Computed properties of ZrAsSe (Immm)

ZrAsSe was built from ZrSbSe (Immm) by replacing Sb by As.

We optimised the atoms and lattice with plane-wave r2SCAN in our DFT code, keeping the symmetry. For comparison we relaxed it with the hybrid HSE06 (our DFT code), PBEsol (our DFT code) and the machine-learned potential MACE-MPA-0.

Computing times, on virtual CPUs of a shared AMD EPYC server
Method | k-points | One run
r2SCAN (our DFT code) | 10×10×10 | 90 s on 1 CPU
PBEsol (our DFT code) | 10×10×10 | 64 s on 1 CPU
r2SCAN+SOC (our DFT code) | 10×10×10 | 1.7 min on 2 CPUs
MS-PBEl (VASP) | 10×10×10 | not given
HSE06 (our DFT code) | 8×8×8 | 55 s on 8 CPUs
MACE-MPA-0 | n/a | under 1 s on 1 CPU
One run is the wall time to compute the 6-atom cell from scratch, at fixed geometry with those k-points, plus any analysis of its bands, orbitals and charges, which differs between methods.

HSE06 tends to make a metal's bands too wide and its moments too large, so a GGA is often nearer to measurement. The density of states is a broadened average over interpolated bands, and can be 20% or more from the value at the Fermi level itself.

Property | r2SCAN | HSE06 | PBEsol | MACE-MPA-0
Formation energy (eV/atom) | −1.287 | −1.287 | −1.182 | −1.072
Volume per atom (Å³) | 20.66 | 20.27 | 19.87 | 21.03
Bulk modulus (GPa) | n/a | n/a | 105 | 77
Density of states at E_F (states/eV per atom) | 0.16 | 0.12 | 0.14 | n/a
Shear modulus (GPa) | n/a | n/a | 69 | 50
Debye temperature from elasticity (K) | n/a | n/a | 388 | 332
Highest phonon at Γ (cm⁻¹) | 247 | 268 | 257 | 222

It has no band gap in r2SCAN, and the states at the Fermi level are mainly Zr d and As p. It has none in HSE06 either.

At 0 K, r2SCAN finds no imaginary vibration at the zone centre.

data_ZrAsSe
_symmetry_space_group_name_H-M 'Immm'
_symmetry_Int_Tables_number 71
_cell_length_a 3.686
_cell_length_b 5.232
_cell_length_c 12.855
_cell_angle_alpha 90
_cell_angle_beta 90
_cell_angle_gamma 90
loop_
_atom_site_label
_atom_site_fract_x
_atom_site_fract_y
_atom_site_fract_z
Se1 0.5 0 0.2106
Zr1 0 0 0.3681
As1 0 0.2381 0